Computed properties of OsN3O3Br (P63mc)

OsN3O3Br was modelled from FeN3O3Br (P63mc) by replacing Fe by Os.

VASP relaxed the cell in HSE06+D3, with PBE PAW potentials (N, O, Br, Os), a 520 eV cutoff, Gaussian smearing of 0.02 eV, 25% exact exchange screened at 0.2 1/Å, and energies, forces and stresses corrected to twice the k-points along each axis by r2SCAN's change. A copy was also relaxed with r2SCAN+D3(BJ) (our DFT code) and the machine-learned potential PET-MAD-S 1.6+D3(BJ).

Computing times, on virtual CPUs of a shared AMD EPYC server
Method | k-points | One run
HSE06+D3 (VASP) | 2×2×3 | not given
r2SCAN+D3(BJ) (our DFT code) | 4×4×5 | 48 s on 1 CPU
r2SCAN+rVV10 (VASP) | 4×4×5 | not given
HISS (our DFT code) | 2×2×3 | 83 s on 1 CPU
PET-MAD-S 1.6+D3(BJ) | n/a | under 1 s on 1 CPU
One run is the wall time to compute the 16-atom cell from scratch, at fixed geometry with those k-points, plus any analysis of its bands, orbitals and charges, which differs between methods. Semilocal runs correct the energies, forces and stresses of HSE06+D3 (VASP) and HISS (our DFT code) for a coarse k-mesh, and a single run's time leaves them out.

Spin-orbit coupling is left out of the properties listed below, though the crystal holds Os. The formation energy's elemental references include the Br2 molecule. HSE06+D3 (VASP): In tests on layered crystals, this functional mostly had a layer's own lattice within 1%, but put the layers 2 to 3% too far apart. The HSE06+D3 k-mesh is coarse, which can put its gap about 0.05 eV off.

The crystal is hexagonal (P63mc). Its primitive cell in extended XYZ format, in Å:
16
Lattice="7.5736 0 0 -3.7868 6.5589 0 0 0 6.3547" pbc="T T T"
N -1.468 5.22 0.685
N 2.319 1.339 3.862
N 0 2.678 0.685
N 5.254 1.339 3.862
N 1.468 5.22 0.685
N 3.787 3.881 3.862
O -2.292 5.696 1.351
O 1.495 0.863 4.528
O 0 1.726 1.351
O 6.079 0.863 4.528
O 2.292 5.696 1.351
O 3.787 4.833 4.528
Os 0 4.373 0.094
Os 3.787 2.186 3.272
Br 0 4.373 3.957
Br 3.787 2.186 0.779

Method | Band gap (eV) | Formation energy (eV/atom) | Volume per atom (Å³) | Highest TO phonon at Γ (cm⁻¹)
HSE06+D3 | 2.15 | n/a | 19.73 | n/a
r2SCAN+D3(BJ) | 1.32 | −0.098 | 18.75 | n/a
PET-MAD-S 1.6+D3(BJ) | n/a | n/a | 18.22 | 1880

In HSE06+D3 the gap is nearly direct; the valence edge is mainly Br p, Os d and O p; the conduction edge is mainly N p and O p.

At 0 K, rVV10 in our DFT code finds almost no stiffness against one strain.